Relaxed structures: GaAl2N3

One point defect at a time was put into GaAl2N3: Al-on-N antisite (next to 6 Al); N vacancy (next to 3 Al and 3 Ga); N interstitial. The perfect cell has 24 atoms. Its lattice was held, and the atoms relaxed.

A neutral Al-on-N antisite (next to 6 Al) in GaAl2N3 (P-3m1), 24-atom cell, spin-polarized, relaxed in r2SCAN (VASP):
{"group": "P-3m1", "cell": {"a": 5.797, "c": 7.107}, "sites": [["Al", "1a", 0, 0, 0], ["Al", "2d", "1/3", "2/3", 0.1584], ["Al", "6i", 0.1765, 0.353, 0.8157], ["Ga", "1b", 0, 0, 0.5], ["Ga", "3f", 0, 0.5, 0.5], ["N", "2d", "1/3", "2/3", 0.6766], ["N", "3e", 0, 0.5, 0], ["N", "6i", 0.172, 0.344, 0.3359]]}

A neutral Al-on-N antisite (next to 6 Al) in GaAl2N3 (P-3m1), 24-atom cell, spin-polarized, relaxed in PBEsol (Quantum ESPRESSO):
{"group": "P-3m1", "cell": {"a": 5.805, "c": 7.114}, "sites": [["Al", "1a", 0, 0, 0], ["Al", "2d", "1/3", "2/3", 0.1582], ["Al", "6i", 0.1768, 0.3535, 0.8154], ["Ga", "1b", 0, 0, 0.5], ["Ga", "3f", 0, 0.5, 0.5], ["N", "2d", "1/3", "2/3", 0.6756], ["N", "3e", 0, 0.5, 0], ["N", "6i", 0.172, 0.3441, 0.336]]}

A neutral Al-on-N antisite (next to 6 Al) in GaAl2N3 (P-3m1), 24-atom cell, spin-polarized, relaxed in LDA (GPAW):
{"group": "P-3m1", "cell": {"a": 5.78, "c": 7.087}, "sites": [["Al", "1a", 0, 0, 0], ["Al", "2d", "1/3", "2/3", 0.1583], ["Al", "6i", 0.177, 0.3541, 0.8168], ["Ga", "1b", 0, 0, 0.5], ["Ga", "3f", 0, 0.5, 0.5], ["N", "2d", "1/3", "2/3", 0.6767], ["N", "3e", 0, 0.5, 0], ["N", "6i", 0.1715, 0.343, 0.3332]]}

A neutral N vacancy (next to 3 Al and 3 Ga) in GaAl2N3 (P-3m1), 24-atom cell, spin-polarized, relaxed in r2SCAN (VASP):
{"group": "P3m1", "cell": {"a": 5.797, "c": 7.107}, "sites": [["Al", "1a", 0, 0, 0.8376], ["Al", "1c", "2/3", "1/3", 0.1663], ["Al", "3d", 0.1715, 0.3429, 0.1611], ["Al", "3d", 0.5013, 0.0025, 0.8325], ["Ga", "1b", "1/3", "2/3", 0.5045], ["Ga", "3d", 0.3202, 0.1601, 0.4916], ["N", "1b", "1/3", "2/3", 0.9998], ["N", "1c", "2/3", "1/3", 0.6765], ["N", "3d", 0.0023, 0.5011, 0.3246], ["N", "3d", 0.1672, 0.3343, 0.6809], ["N", "3d", 0.3304, 0.1652, 0.0062]]}

A neutral N vacancy (next to 3 Al and 3 Ga) in GaAl2N3 (P-3m1), 24-atom cell, spin-polarized, relaxed in PBEsol (Quantum ESPRESSO):
{"group": "P3m1", "cell": {"a": 5.805, "c": 7.114}, "sites": [["Al", "1a", 0, 0, 0.8371], ["Al", "1c", "2/3", "1/3", 0.1664], ["Al", "3d", 0.1711, 0.3422, 0.1615], ["Al", "3d", 0.5012, 0.0024, 0.8327], ["Ga", "1b", "1/3", "2/3", 0.5044], ["Ga", "3d", 0.3209, 0.1605, 0.4922], ["N", "1b", "1/3", "2/3", 0.9994], ["N", "1c", "2/3", "1/3", 0.6758], ["N", "3d", 0.0023, 0.5012, 0.3248], ["N", "3d", 0.1672, 0.3343, 0.6803], ["N", "3d", 0.3305, 0.1653, 0.0059]]}

A neutral N vacancy (next to 3 Al and 3 Ga) in GaAl2N3 (P-3m1), 24-atom cell, spin-polarized, relaxed in LDA (GPAW):
{"group": "P3m1", "cell": {"a": 5.78, "c": 7.087}, "sites": [["Al", "1a", 0, 0, 0.8377], ["Al", "1c", "2/3", "1/3", 0.1665], ["Al", "3d", 0.1718, 0.3435, 0.1604], ["Al", "3d", 0.5012, 0.0024, 0.8327], ["Ga", "1b", "1/3", "2/3", 0.5042], ["Ga", "3d", 0.3202, 0.1601, 0.4925], ["N", "1b", "1/3", "2/3", 0.9992], ["N", "1c", "2/3", "1/3", 0.676], ["N", "3d", 0.0027, 0.5013, 0.3232], ["N", "3d", 0.1672, 0.3344, 0.6821], ["N", "3d", 0.3303, 0.1652, 0.0063]]}

A neutral N interstitial in GaAl2N3 (P-3m1), 24-atom cell, spin-polarized, relaxed in r2SCAN (VASP):
{"group": "P3m1", "cell": {"a": 5.797, "c": 7.107}, "sites": [["Al", "1a", 0, 0, 0.1586], ["Al", "1b", "1/3", "2/3", 0.8322], ["Al", "3d", 0.3477, 0.1739, 0.8432], ["Al", "3d", 0.5007, 0.0014, 0.1564], ["Ga", "1c", "2/3", "1/3", 0.4931], ["Ga", "3d", 0.1752, 0.3504, 0.4799], ["N", "1a", 0, 0, 0.5703], ["N", "1a", 0, 0, 0.7546], ["N", "1b", "1/3", "2/3", 0.3205], ["N", "1c", "2/3", "1/3", 0.9902], ["N", "3d", 0.1718, 0.3435, 0.0043], ["N", "3d", 0.3444, 0.1722, 0.3066], ["N", "3d", 0.5, 0, 0.6707]]}

A neutral N interstitial in GaAl2N3 (P-3m1), 24-atom cell, spin-polarized, relaxed in PBEsol (Quantum ESPRESSO):
{"group": "P3m1", "cell": {"a": 5.805, "c": 7.114}, "sites": [["Al", "1a", 0, 0, 0.1589], ["Al", "1b", "1/3", "2/3", 0.8319], ["Al", "3d", 0.348, 0.174, 0.8432], ["Al", "3d", 0.5006, 0.0013, 0.1566], ["Ga", "1c", "2/3", "1/3", 0.4928], ["Ga", "3d", 0.1754, 0.3508, 0.4802], ["N", "1a", 0, 0, 0.5696], ["N", "1a", 0, 0, 0.7538], ["N", "1b", "1/3", "2/3", 0.3206], ["N", "1c", "2/3", "1/3", 0.9908], ["N", "3d", 0.1716, 0.3433, 0.0041], ["N", "3d", 0.3445, 0.1722, 0.307], ["N", "3d", 0.5001, 0.0001, 0.6705]]}

A neutral N interstitial in GaAl2N3 (P-3m1), 24-atom cell, spin-polarized, relaxed in LDA (GPAW):
{"group": "P3m1", "cell": {"a": 5.78, "c": 7.087}, "sites": [["Al", "1a", 0, 0, 0.159], ["Al", "1b", "1/3", "2/3", 0.8326], ["Al", "3d", 0.348, 0.174, 0.8436], ["Al", "3d", 0.5008, 0.0015, 0.1561], ["Ga", "1c", "2/3", "1/3", 0.4928], ["Ga", "3d", 0.1759, 0.3518, 0.4801], ["N", "1a", 0, 0, 0.5732], ["N", "1a", 0, 0, 0.7553], ["N", "1b", "1/3", "2/3", 0.3157], ["N", "1c", "2/3", "1/3", 0.9906], ["N", "3d", 0.0001, 0.5001, 0.6715], ["N", "3d", 0.1716, 0.3432, 0.0038], ["N", "3d", 0.344, 0.172, 0.3061]]}
